Relaxed structures: TaCo3

In TaCo3, one Ta atom in 8 was replaced by V, Mn or Mo. All runs used one cell of 32 atoms, in which the atoms and the lattice relaxed.

V substituting for Ta in TaCo3 (Pm-3m), 1 in 8, relaxed in r2SCAN:
{"group": "Pm-3m", "cell": {"a": 7.172}, "sites": [["Co", "12i", 0, 0.2454, 0.2454], ["Co", "12j", 0.2494, 0.2494, 0.5], ["Ta", "1b", 0.5, 0.5, 0.5], ["Ta", "3c", 0, 0.5, 0.5], ["Ta", "3d", 0, 0, 0.5], ["V", "1a", 0, 0, 0]]}

V substituting for Ta in TaCo3 (Pm-3m), 1 in 8, relaxed in PBEsol:
{"group": "Pm-3m", "cell": {"a": 7.15}, "sites": [["Co", "12i", 0, 0.2453, 0.2453], ["Co", "12j", 0.2494, 0.2494, 0.5], ["Ta", "1b", 0.5, 0.5, 0.5], ["Ta", "3c", 0, 0.5, 0.5], ["Ta", "3d", 0, 0, 0.5], ["V", "1a", 0, 0, 0]]}

Mn substituting for Ta in TaCo3 (Pm-3m), 1 in 8, spin-polarized, relaxed in r2SCAN:
{"group": "Pm-3m", "cell": {"a": 7.234}, "sites": [["Co", "12i", 0, 0.246, 0.246], ["Co", "12j", 0.2493, 0.2493, 0.5], ["Mn", "1a", 0, 0, 0], ["Ta", "1b", 0.5, 0.5, 0.5], ["Ta", "3c", 0, 0.5, 0.5], ["Ta", "3d", 0, 0, 0.5]]}

Mn substituting for Ta in TaCo3 (Pm-3m), 1 in 8, spin-polarized, relaxed in PBEsol:
{"group": "Pm-3m", "cell": {"a": 7.142}, "sites": [["Co", "12i", 0, 0.2425, 0.2425], ["Co", "12j", 0.2491, 0.2491, 0.5], ["Mn", "1a", 0, 0, 0], ["Ta", "1b", 0.5, 0.5, 0.5], ["Ta", "3c", 0, 0.5, 0.5], ["Ta", "3d", 0, 0, 0.5]]}

Mo substituting for Ta in TaCo3 (Pm-3m), 1 in 8, relaxed in r2SCAN:
{"group": "Pm-3m", "cell": {"a": 7.188}, "sites": [["Co", "12i", 0, 0.2472, 0.2472], ["Co", "12j", 0.2496, 0.2496, 0.5], ["Mo", "1a", 0, 0, 0], ["Ta", "1b", 0.5, 0.5, 0.5], ["Ta", "3c", 0, 0.5, 0.5], ["Ta", "3d", 0, 0, 0.5]]}

Mo substituting for Ta in TaCo3 (Pm-3m), 1 in 8, relaxed in PBEsol:
{"group": "Pm-3m", "cell": {"a": 7.166}, "sites": [["Co", "12i", 0, 0.2471, 0.2471], ["Co", "12j", 0.2496, 0.2496, 0.5], ["Mo", "1a", 0, 0, 0], ["Ta", "1b", 0.5, 0.5, 0.5], ["Ta", "3c", 0, 0.5, 0.5], ["Ta", "3d", 0, 0, 0.5]]}
